Hexagonal Ni2Ga2O5 from first principles

The starting structure is that of Zn2InGaO5 (P63/mmc), with Zn replaced by Ni, and In replaced by Ga.

VASP relaxed the atoms and the lattice in PBE+U, with PBE PAW potentials (O, Ni_pv, Ga_d), a 520 eV cutoff, Gaussian smearing of 0.05 eV, U = 6.2 eV on Ni d and 8×8×1 k-points along the computed cell's own vectors. r2SCAN was run once at that geometry, with no U, from the same starting spins. The spins are collinear and spin–orbit coupling is left out, so no moment has an orbital part. An atom's moment is the part within a sphere round it, so the atoms' moments needn't add up to the cell's. In a test, such moments on V to Ni lay typically 0.2 to 0.4 μB from measured ordered moments. In a test, a search of spin orders like the one below ended with antiparallel spins for three in four known antiferromagnets, and with parallel ones for seven in eight ferromagnets.

Computing times, on virtual CPUs of a shared Intel Xeon server
Method | k-points | Work | Runs | Total CPU time
PBE+U (VASP) | 8×8×1 | 1 cell of 18 atoms, relaxed | 6 | 4.8 h
r2SCAN (VASP) | 8×8×1 | 1 cell of 18 atoms, fixed geometry | 1 | 29 min
A total includes any relaxation, mostly from another method's geometry, and further runs for band edges, spin states, other properties or references, whose cells and meshes can differ.

In a metal, r2SCAN tends to overstate moments. The PBE+U formation energy is against the pure elements, each relaxed by the same method but with no U on Ni. It includes the fitted corrections of Wang et al. (2021) that the Materials Project uses: −0.687 eV for each O and −2.541 eV for each Ni. In a test on known compounds, such values lay typically 0.05 eV per atom from measured enthalpies, and over 0.18 in one case of ten. It doesn't show whether the crystal is stable against other compounds.

The crystal is hexagonal, P63/mmc (No. 194), with a = 3.224 Å, c = 22.217 Å. These and the sites are of the conventional cell, and the computed one has 18 atoms.

Element | Site | Position | Spin moment in PBE+U (μB) | Spin moment in r2SCAN (μB)
O | 4f | 2/3, 1/3, 0.0435 | 0.04 | 0.07
O | 4e | 0, 0, 0.1594 | 0.21 | 0.23
O | 2d | 2/3, 1/3, 1/4 | 0.03 | 0.04
Ni | 4f | 2/3, 1/3, 0.1319 | 1.70 | 1.63
Ga | 2b | 0, 0, 1/4 | 0.01 | 0.01
Ga | 2a | 0, 0, 0 | 0.00 | 0.00

Net spin moment of the 18-atom cell: PBE+U gives 8.03 μB, r2SCAN gives 8.03 μB
Formation energy: PBE+U gives −1.477 eV/atom
Volume: PBE+U gives 11.11 Å³ per atom

In PBE+U the state given has parallel spins, and no gap or one of under 0.1 eV. Its spins started with sizes of 3 μB on Ni. The crystal was first relaxed from a start with parallel spins, and two other patterns of signs were then tried at that geometry. The first state is the one given. The nearest other had antiparallel spins that cancel, and lay within 1 meV per atom of Ni of it, above or below. So small a difference leaves the true order open. The relaxation kept the symmetry of the atoms and their starting spins. Any distortions of under 0.02 Å were then averaged out.